Computed properties of MoW3N4 (P-6m2)

This crystal was derived from WN (P-6m2) by replacing 25% of the W by Mo in an ordered pattern.

Method
The geometry is from r2SCAN (our DFT code, 500 eV cutoff) under symmetry constraints. Values from the hybrid HSE06 (our DFT code) and PBEsol (our DFT code) follow a separate relaxation.

Computing times, on virtual CPUs of a shared AMD EPYC server
Method | k-points | One run
r2SCAN (our DFT code) | 14×8×8 | 62 s on 1 CPU
PBEsol (our DFT code) | 14×8×8 | 42 s on 1 CPU
r2SCAN+SOC (our DFT code) | 14×8×8 | 2.5 min on 1 CPU
HSE06 (our DFT code) | 11×7×7 | 56 s on 6 CPUs
RPA@r2SCAN (VASP) | n/a | not given
One run is the wall time to compute the 8-atom cell from scratch, at fixed geometry with those k-points, plus any analysis of its bands, orbitals and charges, which differs between methods. The RPA's time for a cell covers about twenty starts of its program, on the primitive cell and several k-meshes, which count as one run.

HSE06 tends to make a metal's bands too wide and its moments too large, so a GGA is often nearer to measurement. The density of states is a broadened average over interpolated bands, and can be 20% or more from the value at the Fermi level itself.

Properties
Property | r2SCAN | HSE06 | PBEsol
Formation energy (eV/atom) | −0.232 | −0.087 | −0.347
Volume per atom (Å³) | 10.16 | 10.00 | 10.03
Bulk modulus (GPa) | n/a | n/a | 395
Density of states within 0.4 eV of E_F (states/eV per atom) | 0.50 | 0.40 | 0.50
Shear modulus (GPa) | n/a | n/a | 170
Debye temperature from elasticity (K) | n/a | n/a | 527

It has no band gap in r2SCAN, and the states at the Fermi level are mainly W d and Mo d. It has none in HSE06 either. LDA in the program VASP disagrees on the formation energy, giving −0.584 eV/atom.

Stability
At 0 K, r2SCAN finds no imaginary vibration at the zone centre, though HSE06 finds it unstable, with imaginary vibration at the zone centre (down to 125i cm⁻¹). Its r2SCAN energy of mixing from WN and MoN in the P-6m2 structure is −13 meV/atom. The RPA's numerical error is about 5 meV per atom in a crystal with a clear gap and 15 in one without, or at times three times that, so it doesn't resolve smaller differences. Between two structures, the frozen 4f shell of W can add up to 5 meV per atom for each 1% by which their volumes differ. In RPA@r2SCAN (VASP), at the r2SCAN geometry, this crystal's formation energy from the elements is −0.145 eV/atom, and its energy of mixing from WN and MoN in the P-6m2 structure is −11.4 meV/atom.

Structure
The crystal is hexagonal, P-6m2 (No. 187), with a = 5.709 Å, c = 2.880 Å. Its sites are N 3k (0.3283, 0.1641, 1/2), 1d (1/3, 2/3, 1/2); Mo 1e (2/3, 1/3, 0); W 3j (0.1637, 0.3273, 0).